Ba4HfZrPb2O12 (I4/mmm)

Ba4HfZrPb2O12 was built from Ba2TiPbO6 (Cm; itself made from BaTiO3 by substitution) by replacing Ti by Zr, then replacing 50% of the Zr by Hf in an ordered pattern.

How was it computed?
VASP relaxed the cell in PBEsol, with PBE PAW potentials (O, Zr_sv, Ba_sv, Hf_pv, Pb_d), a 520 eV cutoff, Gaussian smearing of 0.02 eV. That geometry also served for the hybrid HSE06 (VASP). A copy was also relaxed with the machine-learned potential MACE-MPA-0.

Computing times, on virtual CPUs of a shared server
Method | k-points | One run
PBEsol (VASP) | 4×4×4 | 4.1 min on 4 CPUs
SCAN (VASP) | 4×4×4 | 4.9 min on 4 CPUs
HSE06 (VASP) | 2×2×2 | 8.2 min on 6 CPUs
MACE-MPA-0 | n/a | under 1 s on 1 CPU
One run is the wall time to compute the 20-atom cell from scratch, at fixed geometry with those k-points, plus any analysis of its bands, orbitals and charges, which differs between methods.

A machine-learned potential finds that this structure, once disturbed, distorts and gains at least 11 meV per atom. Spin-orbit coupling is left out of the properties listed below, though the crystal holds Pb.

What does the calculation predict?
Property | Method and value
Band gap (eV) | PBEsol gives 0.49, HSE06 gives 1.51
Formation energy (eV/atom) | PBEsol gives −2.607, MACE-MPA-0 gives −2.638
Volume per atom (Å³) | PBEsol gives 15.09, MACE-MPA-0 gives 15.76
Bulk modulus (GPa) | MACE-MPA-0 gives 123

In PBEsol the valence edge is mainly O p; the conduction edge is mainly Pb s and O p. Local-orbital PW91 in the program SIESTA disagrees on the band gap, giving 0.00 eV.

What is known of its stability?
At 0 K, MACE-MPA-0 finds it unstable, with imaginary vibration at the zone centre (down to 140i cm⁻¹).

Where are the atoms?
The crystal is tetragonal, I4/mmm (No. 139), with a = 5.983 Å, c = 16.860 Å. Its sites are O 8f (1/4, 1/4, 1/4), 4e (0, 0, 0.3788), 4e (0, 0, 0.1220), 8h (0.251, 0.251, 0); Hf 2b (0, 0, 1/2); Zr 2a (0, 0, 0); Ba 8g (0, 1/2, 0.1238); Pb 4e (0, 0, 0.2504).